Relaxed structures: AsNbO4

A uniaxial stress strained AsNbO4 along [001]. Positive strain is tensile. Indices refer to the conventional cell of the ordered crystal (Pmn21). The atoms and the rest of the lattice relaxed, so that the only stress is the imposed one.

AsNbO4 (Pmn21), unstable to distortion according to a learned potential, relaxed in PBE+D3(BJ) (VASP):
{"group": "Pmn2_1", "cell": {"a": 3.933, "b": 7.262, "c": 6.237}, "sites": [["As", "2a", 0, 0.3024, 0.7792], ["Nb", "2a", 0, 0.802, 0.6646], ["O", "2a", 0, 0.0587, 0.7028], ["O", "2a", 0, 0.2366, 0.0817], ["O", "2a", 0, 0.6714, 0.9021], ["O", "2a", 0, 0.6982, 0.3696]]}

AsNbO4 (Pmn21), -1.2% uniaxial strain along [001], relaxed in PBE+D3(BJ) (VASP):
{"group": "Pmn2_1", "cell": {"a": 3.936, "b": 7.267, "c": 6.162}, "sites": [["As", "2a", 0, 0.3034, 0.7772], ["Nb", "2a", 0, 0.8028, 0.6655], ["O", "2a", 0, 0.0602, 0.6993], ["O", "2a", 0, 0.2359, 0.0828], ["O", "2a", 0, 0.6724, 0.906], ["O", "2a", 0, 0.6964, 0.3693]]}

AsNbO4 (Pmn21), +1.2% uniaxial strain along [001], relaxed in PBE+D3(BJ) (VASP):
{"group": "Pmn2_1", "cell": {"a": 3.931, "b": 7.26, "c": 6.311}, "sites": [["As", "2a", 0, 0.3013, 0.7813], ["Nb", "2a", 0, 0.8013, 0.6638], ["O", "2a", 0, 0.0572, 0.7062], ["O", "2a", 0, 0.237, 0.0807], ["O", "2a", 0, 0.6702, 0.8981], ["O", "2a", 0, 0.7002, 0.3701]]}

AsNbO4 (Pmn21), +2.4% uniaxial strain along [001], relaxed in PBE+D3(BJ) (VASP):
{"group": "Pmn2_1", "cell": {"a": 3.929, "b": 7.259, "c": 6.386}, "sites": [["As", "2a", 0, 0.3001, 0.7835], ["Nb", "2a", 0, 0.8009, 0.6629], ["O", "2a", 0, 0.0559, 0.7093], ["O", "2a", 0, 0.2371, 0.0796], ["O", "2a", 0, 0.669, 0.8938], ["O", "2a", 0, 0.702, 0.3708]]}

AsNbO4 (Pmn21), +2.4% uniaxial strain along [001], other dimensions held, relaxed in PBE+D3(BJ) (VASP):
{"group": "Pmn2_1", "cell": {"a": 3.933, "b": 7.264, "c": 6.386}, "sites": [["As", "2a", 0, 0.2998, 0.7839], ["Nb", "2a", 0, 0.801, 0.6628], ["O", "2a", 0, 0.056, 0.7091], ["O", "2a", 0, 0.2367, 0.0798], ["O", "2a", 0, 0.6691, 0.8936], ["O", "2a", 0, 0.7022, 0.3708]]}
